Relaxed structures: Ni2Cl3Br

Biaxial strain was applied to Ni2Cl3Br in the (001) plane. Positive strain is tensile. Indices refer to the conventional cell of the ordered crystal (C2/m). On the hexagonal axes of the simpler crystal in which Cl and Br aren't told apart, (001) is of the type {0001}. The atoms and the rest of the lattice relaxed, so that the only stress is the imposed one.

Ni2Cl3Br (C2/m), +1% biaxial strain in the (001) plane, spin-polarized, relaxed in rev-vdW-DF2 (VASP):
{"group": "C2/m", "cell": {"a": 12.223, "b": 7.064, "c": 6.085, "beta": 108.08}, "sites": [["Br", "4i", 0.1281, 0, 0.7464], ["Cl", "4i", 0.1329, 0.5, 0.7779], ["Cl", "8j", 0.1177, 0.2496, 0.2195], ["Ni", "2a", 0, 0, 0], ["Ni", "2b", 0, 0.5, 0], ["Ni", "4e", 0.25, 0.25, 0]]}

Ni2Cl3Br (C2/m), +2% biaxial strain in the (001) plane, spin-polarized, relaxed in rev-vdW-DF2 (VASP):
{"group": "C2/m", "cell": {"a": 12.344, "b": 7.134, "c": 6.054, "beta": 108.46}, "sites": [["Br", "4i", 0.1281, 0, 0.7474], ["Cl", "4i", 0.1328, 0.5, 0.7785], ["Cl", "8j", 0.1178, 0.2497, 0.2189], ["Ni", "2a", 0, 0, 0], ["Ni", "2b", 0, 0.5, 0], ["Ni", "4e", 0.25, 0.25, 0]]}

Ni2Cl3Br (C2/m), +3% biaxial strain in the (001) plane, spin-polarized, relaxed in rev-vdW-DF2 (VASP):
{"group": "C2/m", "cell": {"a": 12.464, "b": 7.204, "c": 6.019, "beta": 108.65}, "sites": [["Br", "4i", 0.1284, 0, 0.7484], ["Cl", "4i", 0.1331, 0.5, 0.779], ["Cl", "8j", 0.1176, 0.2497, 0.2182], ["Ni", "2a", 0, 0, 0], ["Ni", "2b", 0, 0.5, 0], ["Ni", "4e", 0.25, 0.25, 0]]}

Ni2Cl3Br (C2/m), +3% biaxial strain in the (001) plane, other dimensions held, spin-polarized, relaxed in rev-vdW-DF2 (VASP):
{"group": "C2/m", "cell": {"a": 12.465, "b": 7.204, "c": 6.134, "beta": 108.24}, "sites": [["Br", "4i", 0.1289, 0, 0.7518], ["Cl", "4i", 0.134, 0.5, 0.7838], ["Cl", "8j", 0.1168, 0.2494, 0.2142], ["Ni", "2a", 0, 0, 0], ["Ni", "2b", 0, 0.5, 0], ["Ni", "4e", 0.25, 0.25, 0]]}
